Relaxed structures: TiZrTaSe6

Biaxial strain was applied to TiZrTaSe6 in the (0001) plane. Positive strain is tensile. The atoms and the rest of the lattice relaxed, so that the only stress is the imposed one.

TiZrTaSe6 (P3m1), -3% biaxial strain in the (0001) plane, relaxed in r2SCAN+rVV10:
{"group": "P3m1", "cell": {"a": 3.501, "c": 18.774}, "sites": [["Se", "1b", "1/3", "2/3", 0.0891], ["Se", "1b", "1/3", "2/3", 0.4224], ["Se", "1b", "1/3", "2/3", 0.7477], ["Se", "1c", "2/3", "1/3", 0.249], ["Se", "1c", "2/3", "1/3", 0.5837], ["Se", "1c", "2/3", "1/3", 0.9082], ["Ta", "1a", 0, 0, 0.3357], ["Ti", "1a", 0, 0, 0.6659], ["Zr", "1a", 0, 0, 0.9984]]}

TiZrTaSe6 (P3m1), -3% biaxial strain in the (0001) plane, relaxed in rVV10:
{"group": "P3m1", "cell": {"a": 3.535, "c": 18.875}, "sites": [["Se", "1b", "1/3", "2/3", 0.0903], ["Se", "1b", "1/3", "2/3", 0.4241], ["Se", "1b", "1/3", "2/3", 0.7487], ["Se", "1c", "2/3", "1/3", 0.2477], ["Se", "1c", "2/3", "1/3", 0.5825], ["Se", "1c", "2/3", "1/3", 0.9065], ["Ta", "1a", 0, 0, 0.336], ["Ti", "1a", 0, 0, 0.6659], ["Zr", "1a", 0, 0, 0.9982]]}

TiZrTaSe6 (P3m1), -1.5% biaxial strain in the (0001) plane, relaxed in r2SCAN+rVV10:
{"group": "P3m1", "cell": {"a": 3.555, "c": 18.637}, "sites": [["Se", "1b", "1/3", "2/3", 0.0884], ["Se", "1b", "1/3", "2/3", 0.422], ["Se", "1b", "1/3", "2/3", 0.747], ["Se", "1c", "2/3", "1/3", 0.2497], ["Se", "1c", "2/3", "1/3", 0.5841], ["Se", "1c", "2/3", "1/3", 0.9088], ["Ta", "1a", 0, 0, 0.3359], ["Ti", "1a", 0, 0, 0.6657], ["Zr", "1a", 0, 0, 0.9984]]}

TiZrTaSe6 (P3m1), -1.5% biaxial strain in the (0001) plane, relaxed in rVV10:
{"group": "P3m1", "cell": {"a": 3.589, "c": 18.706}, "sites": [["Se", "1b", "1/3", "2/3", 0.0897], ["Se", "1b", "1/3", "2/3", 0.4237], ["Se", "1b", "1/3", "2/3", 0.7483], ["Se", "1c", "2/3", "1/3", 0.2481], ["Se", "1c", "2/3", "1/3", 0.5828], ["Se", "1c", "2/3", "1/3", 0.9074], ["Ta", "1a", 0, 0, 0.3359], ["Ti", "1a", 0, 0, 0.6658], ["Zr", "1a", 0, 0, 0.9983]]}

TiZrTaSe6 (P3m1), +1.5% biaxial strain in the (0001) plane, relaxed in r2SCAN+rVV10:
{"group": "P3m1", "cell": {"a": 3.663, "c": 18.346}, "sites": [["Se", "1b", "1/3", "2/3", 0.0872], ["Se", "1b", "1/3", "2/3", 0.4212], ["Se", "1b", "1/3", "2/3", 0.7454], ["Se", "1c", "2/3", "1/3", 0.2513], ["Se", "1c", "2/3", "1/3", 0.5849], ["Se", "1c", "2/3", "1/3", 0.9101], ["Ta", "1a", 0, 0, 0.3363], ["Ti", "1a", 0, 0, 0.6654], ["Zr", "1a", 0, 0, 0.9984]]}

TiZrTaSe6 (P3m1), +1.5% biaxial strain in the (0001) plane, relaxed in rVV10:
{"group": "P3m1", "cell": {"a": 3.699, "c": 18.374}, "sites": [["Se", "1b", "1/3", "2/3", 0.0885], ["Se", "1b", "1/3", "2/3", 0.4229], ["Se", "1b", "1/3", "2/3", 0.7471], ["Se", "1c", "2/3", "1/3", 0.2494], ["Se", "1c", "2/3", "1/3", 0.5835], ["Se", "1c", "2/3", "1/3", 0.9085], ["Ta", "1a", 0, 0, 0.3362], ["Ti", "1a", 0, 0, 0.6656], ["Zr", "1a", 0, 0, 0.9982]]}

TiZrTaSe6 (P3m1), +3% biaxial strain in the (0001) plane, relaxed in r2SCAN+rVV10:
{"group": "P3m1", "cell": {"a": 3.718, "c": 18.205}, "sites": [["Se", "1b", "1/3", "2/3", 0.0866], ["Se", "1b", "1/3", "2/3", 0.4207], ["Se", "1b", "1/3", "2/3", 0.7446], ["Se", "1c", "2/3", "1/3", 0.2521], ["Se", "1c", "2/3", "1/3", 0.5853], ["Se", "1c", "2/3", "1/3", 0.9107], ["Ta", "1a", 0, 0, 0.3364], ["Ti", "1a", 0, 0, 0.6652], ["Zr", "1a", 0, 0, 0.9984]]}

TiZrTaSe6 (P3m1), +3% biaxial strain in the (0001) plane, relaxed in rVV10:
{"group": "P3m1", "cell": {"a": 3.753, "c": 18.204}, "sites": [["Se", "1b", "1/3", "2/3", 0.088], ["Se", "1b", "1/3", "2/3", 0.4226], ["Se", "1b", "1/3", "2/3", 0.7463], ["Se", "1c", "2/3", "1/3", 0.2501], ["Se", "1c", "2/3", "1/3", 0.5839], ["Se", "1c", "2/3", "1/3", 0.909], ["Ta", "1a", 0, 0, 0.3364], ["Ti", "1a", 0, 0, 0.6654], ["Zr", "1a", 0, 0, 0.9983]]}

TiZrTaSe6 (P3m1), +3% biaxial strain in the (0001) plane, other dimensions held, relaxed in r2SCAN+rVV10:
{"group": "P3m1", "cell": {"a": 3.718, "c": 18.483}, "sites": [["Se", "1b", "1/3", "2/3", 0.0855], ["Se", "1b", "1/3", "2/3", 0.4195], ["Se", "1b", "1/3", "2/3", 0.7437], ["Se", "1c", "2/3", "1/3", 0.2532], ["Se", "1c", "2/3", "1/3", 0.5863], ["Se", "1c", "2/3", "1/3", 0.912], ["Ta", "1a", 0, 0, 0.3364], ["Ti", "1a", 0, 0, 0.6652], ["Zr", "1a", 0, 0, 0.9985]]}

TiZrTaSe6 (P3m1), +3% biaxial strain in the (0001) plane, other dimensions held, relaxed in rVV10:
{"group": "P3m1", "cell": {"a": 3.753, "c": 18.544}, "sites": [["Se", "1b", "1/3", "2/3", 0.0867], ["Se", "1b", "1/3", "2/3", 0.4211], ["Se", "1b", "1/3", "2/3", 0.7451], ["Se", "1c", "2/3", "1/3", 0.2514], ["Se", "1c", "2/3", "1/3", 0.585], ["Se", "1c", "2/3", "1/3", 0.9105], ["Ta", "1a", 0, 0, 0.3363], ["Ti", "1a", 0, 0, 0.6654], ["Zr", "1a", 0, 0, 0.9984]]}
